Relaxed structures: FeSe

In FeSe, every Se atom was replaced by S or Te. Each began in the structure of FeSe, and the atoms and the lattice relaxed within its symmetry.

FeSe (P4/nmm), relaxed in rev-vdW-DF2 (VASP) (doubtful):
{"group": "P4/nmm", "origin": 2, "cell": {"a": 3.642, "c": 5.47}, "sites": [["Fe", "2a", 0.25, 0.75, 0], ["Se", "2c", 0.25, 0.25, 0.7433]]}

FeSe (P4/nmm), relaxed in LDA (Quantum ESPRESSO) (doubtful):
{"group": "P4/nmm", "origin": 2, "cell": {"a": 3.578, "c": 5.339}, "sites": [["Fe", "2a", 0.25, 0.75, 0], ["Se", "2c", 0.25, 0.25, 0.7426]]}

FeS (P4/nmm), relaxed in rev-vdW-DF2 (VASP):
{"group": "P4/nmm", "origin": 2, "cell": {"a": 3.572, "c": 4.967}, "sites": [["Fe", "2a", 0.25, 0.75, 0], ["S", "2c", 0.25, 0.25, 0.7535]]}

FeTe (P4/nmm), spin-polarized, relaxed in rev-vdW-DF2 (VASP):
{"group": "P4/nmm", "origin": 2, "cell": {"a": 3.617, "c": 6.463}, "sites": [["Fe", "2a", 0.25, 0.75, 0], ["Te", "2c", 0.25, 0.25, 0.7168]]}

FeTe (P4/nmm), held on the lattice of FeSe, spin-polarized, relaxed in rev-vdW-DF2 (VASP):
{"group": "P4/nmm", "origin": 2, "cell": {"a": 3.642, "c": 5.47}, "sites": [["Fe", "2a", 0.25, 0.75, 0], ["Te", "2c", 0.25, 0.25, 0.6848]]}
